Crystal record: SrCaFeGeO6 (F-43m)

This crystal was modelled from SrCaFeSnO6 (F-43m) by replacing Sn by Ge.

How was it computed?
r2SCAN: meta-GGA DFT (VASP), gave the structure
PBEsol: plane-wave DFT (VASP), relaxed for itself
PBEsol+U+SOC: plane-wave DFT (VASP; U = 5.3 eV on Fe d), at the r2SCAN geometry

Computing times, on virtual CPUs of a shared AMD EPYC server
Method | k-points | One run
r2SCAN (VASP) | 7×7×7 | not given
PBEsol (VASP) | 7×7×7 | not given
PBEsol+U+SOC (VASP) | 7×7×7 | not given
HSE06 (VASP) | 6×6×6 | not given
PBEsol+DMFT (w2dynamics) | 12×12×12 | 6.8 min on 8 CPUs
One run is the wall time to compute the 10-atom cell from scratch, at fixed geometry with those k-points, plus any analysis of its bands, orbitals and charges, which differs between methods. HSE06 (VASP) takes its exact exchange from every second k-point along each axis. DMFT's k-points and times are for primitive cells, which can have fewer atoms, and one run covers its bands and all the iterations of its loop.

A machine-learned potential finds that this structure, once disturbed, distorts and gains at least 16 meV per atom. r2SCAN tends to overstate a metal's moments. Optical values are for the mean permittivity over polarisations, from direct transitions, broadened by 0.1 eV or more, and lack excitons, local fields and phonons. They have a k-mesh of their own (10×10×10), which can leave them a few per cent off. Free electrons have Gaussian fillings of 0.2 eV here, and an assumed damping of 0.1 eV. In tests on known metals, the reflectance of orange or red light was typically 5 points off, but up to 30 in coloured ones such as copper and gold. Where d or f shells are partly filled, semilocal DFT can put their empty levels several eV too low, or make an insulator a metal, and the spectrum is then far off. Bulk SrCaFeGeO6 was computed with parallel spins. At its relaxed geometry under PBEsol, one antiparallel start ends about 55 meV per magnetic atom higher, and no other order was tried. That test may not hold for r2SCAN, which finds much larger moments.

Where are the atoms?
The crystal is cubic (F-43m). Its primitive cell in POSCAR format:
SrCaFeGeO6
1.0
0 3.8003 3.8003
3.8003 0 3.8003
3.8003 3.8003 0
O Ca Fe Sr Ge
6 1 1 1 1
Direct
0.002 0.498 0.498
0.002 0.002 0.498
0.498 0.002 0.002
0.498 0.498 0.002
0.498 0.002 0.498
0.002 0.498 0.002
0.5 0.5 0.5
0.75 0.75 0.75
0 0 0
0.25 0.25 0.25

What does the calculation predict?
Property | Method and value
Formation energy (eV/atom) | r2SCAN gives −2.337, PBEsol gives −2.168
Spin moment per atom (μB) | r2SCAN gives 0.40, PBEsol gives 0.36, PBEsol+U+SOC gives 0.49
Volume per atom (Å³) | r2SCAN gives 10.98, PBEsol gives 10.83
Reflectance at 589 nm (%) | r2SCAN gives 29.2, PBEsol gives 38.1

It has no band gap in r2SCAN. It has none in HSE06 either. Dynamical mean-field theory (PBEsol+DMFT in w2dynamics; U = 7.2 eV and J = 0.82 eV on Fe d; a static U of 8 eV on O p) describes the paramagnet at 600 K. Such results depend on U and J, and some true Mott insulators stay metals. The paramagnet is a bad metal with frozen moments, and no quasiparticles at the Fermi level. It has unscreened d moments of up to 3.8 μB.

What is known of its stability?
At 0 K, the machine-learned potential CHGNet 0.3.0 finds it unstable, with imaginary vibration at the zone centre (down to 156i cm⁻¹).